Relaxed structures: AgVF6

In AgVF6, every Ag atom was replaced by Cu or Au. Each began in the structure of AgVF6, and the atoms and the lattice relaxed within its symmetry.

AgVF6 (R-3), relaxed in PBEsol (VASP):
{"group": "R-3", "cell": {"a": 5.215, "c": 14.469}, "sites": [["Ag", "3a", 0, 0, 0], ["F", "18f", 0.0025, 0.2825, 0.428], ["V", "3b", 0, 0, 0.5]]}

AgVF6 (R-3), relaxed in LDA (Quantum ESPRESSO):
{"group": "R-3", "cell": {"a": 4.947, "c": 14.164}, "sites": [["Ag", "3a", 0, 0, 0], ["F", "18f", 0.0263, 0.7202, 0.427], ["V", "3b", 0, 0, 0.5]]}

AgVF6 (R-3), relaxed in LAK (VASP):
{"group": "R-3", "cell": {"a": 5.043, "c": 14.631}, "sites": [["Ag", "3a", 0, 0, 0], ["F", "18f", 0.0246, 0.6306, 0.0948], ["V", "3b", 0, 0, 0.5]]}

AgVF6 (R-3), relaxed in TM (VASP):
{"group": "R-3", "cell": {"a": 5.016, "c": 14.328}, "sites": [["Ag", "3a", 0, 0, 0], ["F", "18f", 0.0207, 0.3942, 0.0933], ["V", "3b", 0, 0, 0.5]]}

AgVF6 (R-3), relaxed in HSE12 (VASP):
{"group": "R-3", "cell": {"a": 5.587, "c": 14.805}, "sites": [["Ag", "3a", 0, 0, 0], ["F", "18f", 0.0282, 0.7564, 0.5691], ["V", "3b", 0, 0, 0.5]]}

AgVF6 (R-3), relaxed in WC (SIESTA):
{"group": "R-3", "cell": {"a": 5.285, "c": 14.485}, "sites": [["Ag", "3a", 0, 0, 0], ["F", "18f", 0.0075, 0.7262, 0.4282], ["V", "3b", 0, 0, 0.5]]}

CuVF6 (R-3), unstable to distortion according to a learned potential, relaxed in r2SCAN (VASP):
{"group": "R-3", "cell": {"a": 4.92, "c": 13.528}, "sites": [["Cu", "3a", 0, 0, 0], ["F", "18f", 0.0167, 0.7076, 0.5781], ["V", "3b", 0, 0, 0.5]]}

CuVF6 (R-3), unstable to distortion according to a learned potential, relaxed in PBEsol (VASP):
{"group": "R-3", "cell": {"a": 4.99, "c": 13.468}, "sites": [["Cu", "3a", 0, 0, 0], ["F", "18f", 0.024, 0.6404, 0.2449], ["V", "3b", 0, 0, 0.5]]}

CuVF6 (R-3), unstable to distortion according to a learned potential, relaxed in TM (VASP):
{"group": "R-3", "cell": {"a": 4.829, "c": 13.585}, "sites": [["Cu", "3a", 0, 0, 0], ["F", "18f", 0.0012, 0.6915, 0.5786], ["V", "3b", 0, 0, 0.5]]}

CuVF6 (R-3), unstable to distortion according to a learned potential, relaxed in WC (SIESTA):
{"group": "R-3", "cell": {"a": 4.991, "c": 13.523}, "sites": [["Cu", "3a", 0, 0, 0], ["F", "18f", 0.018, 0.7127, 0.5777], ["V", "3b", 0, 0, 0.5]]}

AuVF6 (R-3), unstable to distortion according to a learned potential, relaxed in PBEsol (VASP) (doubtful: two programs disagree under PBEsol):
{"group": "R-3", "cell": {"a": 5.175, "c": 14.436}, "sites": [["Au", "3a", 0, 0, 0], ["F", "18f", 0.0132, 0.722, 0.4274], ["V", "3b", 0, 0, 0.5]]}

AuVF6 (R-3), unstable to distortion according to a learned potential, relaxed in LDA (Quantum ESPRESSO):
{"group": "R-3", "cell": {"a": 4.959, "c": 14.134}, "sites": [["Au", "3a", 0, 0, 0], ["F", "18f", 0.0241, 0.6347, 0.093], ["V", "3b", 0, 0, 0.5]]}

AuVF6 (R-3), unstable to distortion according to a learned potential, relaxed in LAK (VASP):
{"group": "R-3", "cell": {"a": 5.076, "c": 14.632}, "sites": [["Au", "3a", 0, 0, 0], ["F", "18f", 0.0231, 0.6246, 0.0945], ["V", "3b", 0, 0, 0.5]]}

AuVF6 (R-3), unstable to distortion according to a learned potential, relaxed in TM (VASP):
{"group": "R-3", "cell": {"a": 5.047, "c": 14.184}, "sites": [["Au", "3a", 0, 0, 0], ["F", "18f", 0.0186, 0.62, 0.0923], ["V", "3b", 0, 0, 0.5]]}

AuVF6 (R-3), unstable to distortion according to a learned potential, relaxed in HSE12 (VASP):
{"group": "R-3", "cell": {"a": 5.512, "c": 15.006}, "sites": [["Au", "3a", 0, 0, 0], ["F", "18f", 0.0134, 0.7444, 0.5683], ["V", "3b", 0, 0, 0.5]]}

AuVF6 (R-3), unstable to distortion according to a learned potential, relaxed in WC (SIESTA):
{"group": "R-3", "cell": {"a": 5.222, "c": 14.431}, "sites": [["Au", "3a", 0, 0, 0], ["F", "18f", 0.0237, 0.7308, 0.4276], ["V", "3b", 0, 0, 0.5]]}

AuVF6 (R-3), held on the lattice of AgVF6, relaxed in r2SCAN (VASP):
{"group": "R-3", "cell": {"a": 5.1, "c": 14.574}, "sites": [["Au", "3a", 0, 0, 0], ["F", "18f", 0.0286, 0.7271, 0.4281], ["V", "3b", 0, 0, 0.5]]}

AuVF6 (R-3), held on the lattice of AgVF6, relaxed in PBEsol (VASP):
{"group": "R-3", "cell": {"a": 5.215, "c": 14.467}, "sites": [["Au", "3a", 0, 0, 0], ["F", "18f", 0.008, 0.7214, 0.4276], ["V", "3b", 0, 0, 0.5]]}

AuVF6 (R-3), held on the lattice of AgVF6, relaxed in TM (VASP):
{"group": "R-3", "cell": {"a": 5.018, "c": 14.321}, "sites": [["Au", "3a", 0, 0, 0], ["F", "18f", 0.0175, 0.3969, 0.0928], ["V", "3b", 0, 0, 0.5]]}

AuVF6 (R-3), held on the lattice of AgVF6, relaxed in HSE12 (VASP) (doubtful: it relaxed to a cell whose proportions differ from the given one's by over 8%):
{"group": "R-3", "cell": {"a": 5.641, "c": 14.724}, "sites": [["Au", "3a", 0, 0, 0], ["F", "18f", 0.0226, 0.7553, 0.5696], ["V", "3b", 0, 0, 0.5]]}

AuVF6 (R-3), held on the lattice of AgVF6, relaxed in WC (SIESTA):
{"group": "R-3", "cell": {"a": 5.259, "c": 14.517}, "sites": [["Au", "3a", 0, 0, 0], ["F", "18f", 0.0179, 0.7294, 0.4281], ["V", "3b", 0, 0, 0.5]]}
